Relaxed structures: Zn3SeTe2

In Zn3SeTe2, a fraction x of the Te atoms was replaced by S. Every composition used one cell of 12 atoms with 4 of these sites, and the atoms and the lattice relaxed.

Zn3SeTe2 (Cc), relaxed in PBEsol (our DFT code):
{"group": "Cc", "cell": {"a": 7.251, "b": 12.562, "c": 7.247, "beta": 109.41}, "sites": [["Se", "4a", 0.1147, 0.0801, 0.3626], ["Te", "4a", 0.1146, 0.2472, 0.8636], ["Te", "4a", 0.1153, 0.4153, 0.3634], ["Zn", "4a", 0.4733, 0.0834, 0.481], ["Zn", "4a", 0.4956, 0.2603, 0.9822], ["Zn", "4a", 0.5, 0.4248, 0.5006]]}

Zn3SeTe2 (Cc), relaxed in LDA (CP2K):
{"group": "Cc", "cell": {"a": 7.199, "b": 12.471, "c": 7.196, "beta": 109.42}, "sites": [["Se", "4a", 0.1147, 0.0799, 0.3627], ["Te", "4a", 0.1146, 0.2471, 0.8636], ["Te", "4a", 0.1153, 0.4152, 0.3633], ["Zn", "4a", 0.0002, 0.0752, 0.0011], ["Zn", "4a", 0.4731, 0.0833, 0.4807], ["Zn", "4a", 0.4957, 0.2605, 0.9821]]}

Zn6Se2Te3S (P1), relaxed in r2SCAN (our DFT code):
12
Lattice="3.5735 -6.2035 0.0049 3.5759 6.2049 0.0039 -2.3669 -0.001 6.7466" pbc="T T T"
Zn 3.744 -5.269 0.081
Zn 3.637 -0.845 0.18
Zn 3.484 3.035 0.176
Te 2.44 -3.116 0.919
Se 6.008 -1.015 0.921
S 2.428 1.047 0.927
Zn 2.538 1.036 3.301
Zn 2.388 5.271 3.376
Zn 2.37 -3.226 3.517
Te 1.25 -0.999 4.302
Se 4.802 0.992 4.322
Te 1.259 3.092 4.3

Zn3SeTeS (Cc), relaxed in PBEsol (our DFT code):
{"group": "Cc", "cell": {"a": 6.952, "b": 12.066, "c": 6.948, "beta": 109.23}, "sites": [["S", "4a", 0.1147, 0.4216, 0.3624], ["Se", "4a", 0.1157, 0.0828, 0.3631], ["Te", "4a", 0.1135, 0.2512, 0.8644], ["Zn", "4a", 0.0061, 0.2579, 0.4714], ["Zn", "4a", 0.472, 0.4258, 0.489], ["Zn", "4a", 0.4916, 0.0701, 0.5031]]}

Zn3SeTeS (Cc), relaxed in r2SCAN (our DFT code):
{"group": "Cc", "cell": {"a": 6.998, "b": 12.149, "c": 6.995, "beta": 109.19}, "sites": [["S", "4a", 0.1147, 0.4214, 0.3626], ["Se", "4a", 0.1155, 0.0825, 0.3631], ["Te", "4a", 0.1136, 0.2514, 0.8642], ["Zn", "4a", 0.0059, 0.2575, 0.4716], ["Zn", "4a", 0.4723, 0.4256, 0.4892], ["Zn", "4a", 0.4914, 0.0701, 0.5027]]}

Zn3SeTeS (Cc), relaxed in LDA (CP2K):
{"group": "Cc", "cell": {"a": 6.896, "b": 11.971, "c": 6.894, "beta": 109.21}, "sites": [["S", "4a", 0.1147, 0.4216, 0.3624], ["Se", "4a", 0.1158, 0.0828, 0.363], ["Te", "4a", 0.1135, 0.2514, 0.8644], ["Zn", "4a", 0.0064, 0.2579, 0.4712], ["Zn", "4a", 0.4717, 0.4259, 0.489], ["Zn", "4a", 0.4915, 0.0698, 0.5035]]}

Zn6Se2TeS3 (P1), relaxed in r2SCAN (our DFT code):
12
Lattice="3.4302 -5.9428 0.0011 3.4307 5.9431 0.0005 -2.2778 -0.0004 6.4647" pbc="T T T"
Zn 3.413 -1 0.041
Zn 3.509 -4.873 0.128
Zn 3.497 2.886 0.237
S 2.331 -2.948 0.879
Se 5.761 -0.963 0.88
S 2.33 0.928 0.884
Zn 2.203 -2.892 3.218
Zn 2.353 0.809 3.228
Zn 2.453 5.07 3.316
S 1.194 -0.997 4.128
Se 4.616 1.03 4.126
Te 1.195 2.951 4.114

Zn3SeS2 (Cc), relaxed in PBEsol (our DFT code):
{"group": "Cc", "cell": {"a": 6.672, "b": 11.559, "c": 6.669, "beta": 109.44}, "sites": [["S", "4a", 0.1143, 0.417, 0.363], ["S", "4a", 0.1153, 0.2526, 0.8626], ["Se", "4a", 0.1149, 0.0847, 0.3639], ["Zn", "4a", 0.0013, 0.4173, 0.9929], ["Zn", "4a", 0.4822, 0.4098, 0.4792], ["Zn", "4a", 0.4855, 0.2436, 0.9919]]}

Zn3SeS2 (Cc), relaxed in r2SCAN (our DFT code):
{"group": "Cc", "cell": {"a": 6.711, "b": 11.627, "c": 6.709, "beta": 109.45}, "sites": [["S", "4a", 0.1144, 0.417, 0.363], ["S", "4a", 0.1152, 0.2524, 0.8627], ["Se", "4a", 0.1149, 0.0848, 0.3638], ["Zn", "4a", 0.001, 0.4172, 0.9927], ["Zn", "4a", 0.4824, 0.4101, 0.4794], ["Zn", "4a", 0.4857, 0.2437, 0.9918]]}
